Relaxed structures: WMnPd14

One point defect at a time was put into WMnPd14: Mn-on-Pd antisite (site 1 of 5); Pd vacancy (site 2 of 5); W-on-Pd antisite (site 3 of 5). The perfect cell has 32 atoms. Its lattice was held, and the atoms relaxed.

A neutral Mn-on-Pd antisite (site 1 of 5) in WMnPd14 (P4/mmm), 32-atom cell, spin-polarized, relaxed in r2SCAN:
{"group": "I4/mmm", "cell": {"a": 7.829, "c": 15.537}, "sites": [["Mn", "2a", 0, 0, 0], ["Mn", "4d", 0, 0.5, 0.25], ["Pd", "2b", 0, 0, 0.5], ["Pd", "4c", 0, 0.5, 0], ["Pd", "8f", 0.25, 0.25, 0.25], ["Pd", "8h", 0.2484, 0.2484, 0], ["Pd", "16n", 0, 0.2469, 0.1284], ["Pd", "16n", 0, 0.2479, 0.3713], ["W", "4e", 0, 0, 0.2499]]}

A neutral Mn-on-Pd antisite (site 1 of 5) in WMnPd14 (P4/mmm), 32-atom cell, spin-polarized, relaxed in PBEsol:
{"group": "I4/mmm", "cell": {"a": 7.752, "c": 15.431}, "sites": [["Mn", "2a", 0, 0, 0], ["Mn", "4d", 0, 0.5, 0.25], ["Pd", "2b", 0, 0, 0.5], ["Pd", "4c", 0, 0.5, 0], ["Pd", "8f", 0.25, 0.25, 0.25], ["Pd", "8h", 0.2481, 0.2481, 0], ["Pd", "16n", 0, 0.2471, 0.1279], ["Pd", "16n", 0, 0.2489, 0.3716], ["W", "4e", 0, 0, 0.2503]]}

A neutral Mn-on-Pd antisite (site 1 of 5) in WMnPd14 (P4/mmm), 32-atom cell, spin-polarized, relaxed in r2SCAN+rVV10:
{"group": "I4/mmm", "cell": {"a": 7.794, "c": 15.469}, "sites": [["Mn", "2a", 0, 0, 0], ["Mn", "4d", 0, 0.5, 0.25], ["Pd", "2b", 0, 0, 0.5], ["Pd", "4c", 0, 0.5, 0], ["Pd", "8f", 0.25, 0.25, 0.25], ["Pd", "8h", 0.2485, 0.2485, 0], ["Pd", "16n", 0, 0.2471, 0.1281], ["Pd", "16n", 0, 0.2481, 0.3716], ["W", "4e", 0, 0, 0.25]]}

A neutral Pd vacancy (site 2 of 5) in WMnPd14 (P4/mmm), 32-atom cell, spin-polarized, relaxed in r2SCAN:
{"group": "I4/mmm", "cell": {"a": 7.829, "c": 15.537}, "sites": [["Mn", "4e", 0, 0, 0.2492], ["Pd", "2b", 0, 0, 0.5], ["Pd", "4c", 0, 0.5, 0], ["Pd", "8f", 0.25, 0.25, 0.25], ["Pd", "8h", 0.2495, 0.2495, 0.5], ["Pd", "16n", 0, 0.251, 0.1272], ["Pd", "16n", 0, 0.2541, 0.3706], ["W", "4d", 0, 0.5, 0.25]]}

A neutral Pd vacancy (site 2 of 5) in WMnPd14 (P4/mmm), 32-atom cell, spin-polarized, relaxed in PBEsol:
{"group": "I4/mmm", "cell": {"a": 7.752, "c": 15.431}, "sites": [["Mn", "4e", 0, 0, 0.2491], ["Pd", "2b", 0, 0, 0.5], ["Pd", "4c", 0, 0.5, 0], ["Pd", "8f", 0.25, 0.25, 0.25], ["Pd", "8h", 0.2496, 0.2496, 0.5], ["Pd", "16n", 0, 0.2495, 0.1268], ["Pd", "16n", 0, 0.253, 0.371], ["W", "4d", 0, 0.5, 0.25]]}

A neutral Pd vacancy (site 2 of 5) in WMnPd14 (P4/mmm), 32-atom cell, spin-polarized, relaxed in r2SCAN+rVV10:
{"group": "I4/mmm", "cell": {"a": 7.794, "c": 15.469}, "sites": [["Mn", "4e", 0, 0, 0.2493], ["Pd", "2b", 0, 0, 0.5], ["Pd", "4c", 0, 0.5, 0], ["Pd", "8f", 0.25, 0.25, 0.25], ["Pd", "8h", 0.2498, 0.2498, 0.5], ["Pd", "16n", 0, 0.2503, 0.1268], ["Pd", "16n", 0, 0.2538, 0.371], ["W", "4d", 0, 0.5, 0.25]]}

A neutral W-on-Pd antisite (site 3 of 5) in WMnPd14 (P4/mmm), 32-atom cell, spin-polarized, relaxed in r2SCAN:
{"group": "Fmmm", "cell": {"a": 11.072, "b": 11.072, "c": 15.537}, "sites": [["Mn", "8d", 0.25, 0, 0.25], ["Pd", "4a", 0, 0, 0], ["Pd", "8e", 0.25, 0.25, 0], ["Pd", "8f", 0.25, 0.25, 0.25], ["Pd", "8g", 0.2438, 0, 0.5], ["Pd", "8h", 0, 0.242, 0.5], ["Pd", "8i", 0, 0, 0.2488], ["Pd", "32p", 0.123, 0.1242, 0.3725], ["Pd", "32p", 0.1234, 0.1266, 0.128], ["W", "4b", 0, 0, 0.5], ["W", "8c", 0, 0.25, 0.25]]}

A neutral W-on-Pd antisite (site 3 of 5) in WMnPd14 (P4/mmm), 32-atom cell, spin-polarized, relaxed in PBEsol:
{"group": "Fmmm", "cell": {"a": 10.964, "b": 10.964, "c": 15.431}, "sites": [["Mn", "8d", 0.25, 0, 0.25], ["Pd", "4a", 0, 0, 0], ["Pd", "8e", 0.25, 0.25, 0], ["Pd", "8f", 0.25, 0.25, 0.25], ["Pd", "8g", 0.2448, 0, 0.5], ["Pd", "8h", 0, 0.2434, 0.5], ["Pd", "8i", 0, 0, 0.2491], ["Pd", "32p", 0.1237, 0.1242, 0.3726], ["Pd", "32p", 0.1239, 0.1259, 0.1279], ["W", "4b", 0, 0, 0.5], ["W", "8c", 0, 0.25, 0.25]]}

A neutral W-on-Pd antisite (site 3 of 5) in WMnPd14 (P4/mmm), 32-atom cell, spin-polarized, relaxed in r2SCAN+rVV10:
{"group": "Fmmm", "cell": {"a": 11.022, "b": 11.022, "c": 15.469}, "sites": [["Mn", "8d", 0.25, 0, 0.25], ["Pd", "4a", 0, 0, 0], ["Pd", "8e", 0.25, 0.25, 0], ["Pd", "8f", 0.25, 0.25, 0.25], ["Pd", "8g", 0.2443, 0, 0.5], ["Pd", "8h", 0, 0.2426, 0.5], ["Pd", "8i", 0, 0, 0.2489], ["Pd", "32p", 0.1232, 0.1243, 0.3727], ["Pd", "32p", 0.1236, 0.1264, 0.1278], ["W", "4b", 0, 0, 0.5], ["W", "8c", 0, 0.25, 0.25]]}
